Relaxed structures: TiSiO4

In TiSiO4, one Ti atom in 6 (site 2 of 2) was replaced by Al, In or Sb. All runs used one cell of 36 atoms, in which the atoms and the lattice relaxed.

Al substituting for Ti (site 2 of 2) in TiSiO4 (P2), 1 in 6, spin-polarized, relaxed in PBE:
{"group": "C2", "cell": {"a": 11.861, "b": 10.856, "c": 11.049, "beta": 122.22}, "sites": [["Al", "2b", 0, 0.5025, 0.5], ["O", "4c", 0.0313, 0.4122, 0.388], ["O", "4c", 0.0373, 0.9003, 0.3904], ["O", "4c", 0.1077, 0.5145, 0.1953], ["O", "4c", 0.1094, 0.0169, 0.1994], ["O", "4c", 0.1178, 0.8313, 0.9161], ["O", "4c", 0.1182, 0.3302, 0.9115], ["O", "4c", 0.1397, 0.5918, 0.6141], ["O", "4c", 0.143, 0.0897, 0.6191], ["O", "4c", 0.1599, 0.7522, 0.2685], ["O", "4c", 0.1604, 0.2512, 0.2828], ["O", "4c", 0.2358, 0.159, 0.1135], ["O", "4c", 0.2372, 0.6482, 0.1054], ["Si", "4c", 0.2148, 0.6257, 0.2371], ["Si", "4c", 0.2183, 0.1287, 0.2475], ["Si", "4c", 0.2499, 0.7435, 0.9994], ["Ti", "2b", 0, 0.9952, 0.5], ["Ti", "4c", 0.0447, 0.379, 0.2392], ["Ti", "4c", 0.0459, 0.8769, 0.2333]]}

In substituting for Ti (site 2 of 2) in TiSiO4 (P2), 1 in 6, spin-polarized, relaxed in PBE:
{"group": "C2", "cell": {"a": 11.962, "b": 10.908, "c": 11.296, "beta": 121.95}, "sites": [["In", "2b", 0, 0.499, 0.5], ["O", "4c", 0.0412, 0.3973, 0.3767], ["O", "4c", 0.0436, 0.9098, 0.3963], ["O", "4c", 0.1118, 0.0034, 0.1941], ["O", "4c", 0.1135, 0.5154, 0.1926], ["O", "4c", 0.1159, 0.8234, 0.898], ["O", "4c", 0.1261, 0.3417, 0.9234], ["O", "4c", 0.1391, 0.2437, 0.2443], ["O", "4c", 0.1408, 0.094, 0.6226], ["O", "4c", 0.1484, 0.6093, 0.6389], ["O", "4c", 0.1582, 0.747, 0.2823], ["O", "4c", 0.2193, 0.1452, 0.087], ["O", "4c", 0.2352, 0.6678, 0.113], ["Si", "4c", 0.2068, 0.1225, 0.2232], ["Si", "4c", 0.2162, 0.6299, 0.2405], ["Si", "4c", 0.2494, 0.246, 0.9998], ["Ti", "2b", 0, 0.0022, 0.5], ["Ti", "4c", 0.0412, 0.3794, 0.2224], ["Ti", "4c", 0.0467, 0.8736, 0.2414]]}

Sb substituting for Ti (site 2 of 2) in TiSiO4 (P2), 1 in 6, spin-polarized, relaxed in PBE:
{"group": "C2", "cell": {"a": 11.831, "b": 10.737, "c": 11.007, "beta": 121.43}, "sites": [["O", "4c", 0.0134, 0.4133, 0.3746], ["O", "4c", 0.057, 0.4777, 0.1678], ["O", "4c", 0.0592, 0.9124, 0.4124], ["O", "4c", 0.0943, 0.2427, 0.2635], ["O", "4c", 0.0974, 0.9789, 0.2014], ["O", "4c", 0.1076, 0.7401, 0.2752], ["O", "4c", 0.125, 0.8586, 0.8614], ["O", "4c", 0.1491, 0.6058, 0.6014], ["O", "4c", 0.1512, 0.3384, 0.8899], ["O", "4c", 0.1527, 0.6762, 0.0401], ["O", "4c", 0.1764, 0.0728, 0.6738], ["O", "4c", 0.2104, 0.1691, 0.092], ["Sb", "2b", 0, 0.0322, 0.5], ["Si", "4c", 0.0035, 0.3681, 0.2275], ["Si", "4c", 0.0334, 0.8734, 0.2554], ["Si", "4c", 0.2293, 0.7597, 0.9804], ["Ti", "2b", 0, 0.5119, 0.5], ["Ti", "4c", 0.1569, 0.6167, 0.1987], ["Ti", "4c", 0.189, 0.1241, 0.2378]]}
